Relaxed structures: Rb2PbI4

In Rb2PbI4, every Rb atom was replaced by K, Cs or Tl. Each began in the structure of Rb2PbI4, and the atoms and the lattice relaxed within its symmetry.

Rb2PbI4 (C2/m), relaxed in HSE06:
{"group": "C2/m", "cell": {"a": 15.666, "b": 4.785, "c": 10.106, "beta": 118.65}, "sites": [["I", "4i", 0.0545, 0, 0.3498], ["I", "4i", 0.1579, 0.5, 0.0659], ["Pb", "2a", 0, 0, 0], ["Rb", "4i", 0.1462, 0.5, 0.6797]]}

K2PbI4 (C2/m), relaxed in PBEsol:
{"group": "C2/m", "cell": {"a": 15.231, "b": 4.589, "c": 9.82, "beta": 120.21}, "sites": [["I", "4i", 0.056, 0, 0.358], ["I", "4i", 0.1657, 0.5, 0.0705], ["K", "4i", 0.1405, 0.5, 0.6821], ["Pb", "2a", 0, 0, 0]]}

K2PbI4 (C2/m), relaxed in r2SCAN:
{"group": "C2/m", "cell": {"a": 15.627, "b": 4.658, "c": 9.962, "beta": 121.19}, "sites": [["I", "4i", 0.0573, 0, 0.3593], ["I", "4i", 0.1653, 0.5, 0.0755], ["K", "4i", 0.1385, 0.5, 0.6854], ["Pb", "2a", 0, 0, 0]]}

Cs2PbI4 (C2/m), relaxed in PBEsol:
{"group": "C2/m", "cell": {"a": 14.568, "b": 4.831, "c": 10.115, "beta": 114.83}, "sites": [["Cs", "4i", 0.1583, 0.5, 0.6696], ["I", "4i", 0.0607, 0, 0.343], ["I", "4i", 0.1577, 0.5, 0.0498], ["Pb", "2a", 0, 0, 0]]}

Cs2PbI4 (C2/m), relaxed in r2SCAN:
{"group": "C2/m", "cell": {"a": 14.995, "b": 4.914, "c": 10.317, "beta": 115.45}, "sites": [["Cs", "4i", 0.1574, 0.5, 0.6706], ["I", "4i", 0.0617, 0, 0.342], ["I", "4i", 0.1555, 0.5, 0.0508], ["Pb", "2a", 0, 0, 0]]}

Tl2PbI4 (C2/m), relaxed in PBEsol:
{"group": "C2/m", "cell": {"a": 15.258, "b": 4.53, "c": 9.793, "beta": 122.4}, "sites": [["I", "4i", 0.0609, 0, 0.3645], ["I", "4i", 0.1702, 0.5, 0.0807], ["Pb", "2a", 0, 0, 0], ["Tl", "4i", 0.1256, 0.5, 0.6912]]}

Tl2PbI4 (C2/m), relaxed in r2SCAN:
{"group": "C2/m", "cell": {"a": 15.519, "b": 4.635, "c": 9.999, "beta": 122.08}, "sites": [["I", "4i", 0.06, 0, 0.3607], ["I", "4i", 0.1677, 0.5, 0.0792], ["Pb", "2a", 0, 0, 0], ["Tl", "4i", 0.1266, 0.5, 0.6913]]}

K2PbI4 (C2/m), held on the lattice of Rb2PbI4, relaxed in HSE06:
{"group": "C2/m", "cell": {"a": 15.59, "b": 4.788, "c": 10.104, "beta": 118.39}, "sites": [["I", "4i", 0.0473, 0, 0.3472], ["I", "4i", 0.1613, 0.5, 0.0746], ["K", "4i", 0.1399, 0.5, 0.6891], ["Pb", "2a", 0, 0, 0]]}

K2PbI4 (C2/m), held on the lattice of Rb2PbI4, relaxed in PBEsol:
{"group": "C2/m", "cell": {"a": 14.621, "b": 4.739, "c": 9.914, "beta": 116.87}, "sites": [["I", "4i", 0.0538, 0, 0.3505], ["I", "4i", 0.1654, 0.5, 0.0675], ["K", "4i", 0.145, 0.5, 0.6801], ["Pb", "2a", 0, 0, 0]]}

K2PbI4 (C2/m), held on the lattice of Rb2PbI4, relaxed in r2SCAN:
{"group": "C2/m", "cell": {"a": 15.056, "b": 4.808, "c": 10.078, "beta": 117.76}, "sites": [["I", "4i", 0.0534, 0, 0.3502], ["I", "4i", 0.1645, 0.5, 0.0717], ["K", "4i", 0.143, 0.5, 0.683], ["Pb", "2a", 0, 0, 0]]}
